Computed properties of Zn3Cd3STe5 (Pmmm)

This crystal was built from Pb3Sn3STe5 (Pmmm; itself made from PbSnTe2 by substitution) by replacing Sn by Cd, then replacing Pb by Zn.

Structure relaxed by PBE in a DFT program. Also run on that structure: r2SCAN. Relaxed separately: the machine-learned potential MACE-MPA-0.

Computing times, on virtual CPUs of a shared Intel Xeon (Granite Rapids) server
Method | k-points | One run
PBE | 7×5×2 | 1.8 min on 1 CPU
r2SCAN | 7×5×2 | 2.2 min on 1 CPU
MACE-MPA-0 | n/a | under 1 s on 1 CPU
One run is the wall time to compute the 12-atom cell from scratch, at fixed geometry with those k-points, plus any analysis of its bands, orbitals and charges, which differs between methods.

A machine-learned potential finds that this structure, once disturbed, distorts and gains at least 223 meV per atom. The density of states is a broadened average over interpolated bands, and can be 20% or more from the value at the Fermi level itself. The orbitals' densities at the program's own Fermi level add up to more than the PBE density of states. Two such values in three are over 10% too low, and some by half. In a related crystal, the density of states within 0.4 eV of E_F still moved on a denser k-mesh. The formation energy's elemental references include the S8 molecule.

The crystal is orthorhombic (Pmmm). Its primitive cell in POSCAR format:
Zn3Cd3STe5
1.0
0 0 -4.0386
0 5.9574 0
12.5961 0 0
S Cd Te Zn
1 3 5 3
Direct
0 0.5 0.5
0.5 0.5 0
0.5 0.5 0.358
0.5 0.5 0.642
0 0.5 0.8251
0.5 0 0
0 0.5 0.1749
0.5 0 0.3405
0.5 0 0.6595
0 0 0.8342
0 0 0.1658
0 0 0.5

At 0 K, MACE-MPA-0 finds it unstable, with imaginary vibration at the zone centre (down to 138i cm⁻¹).

Property | PBE | MACE-MPA-0 | r2SCAN
Formation energy (eV/atom) | −0.229 | −0.260 | n/a
Volume per atom (Å³) | 25.25 | 25.37 | n/a
Density of states within 0.4 eV of E_F (states/eV per atom) | 0.32 | n/a | 0.25

It has no band gap in PBE, and the states at the Fermi level are mainly Te p.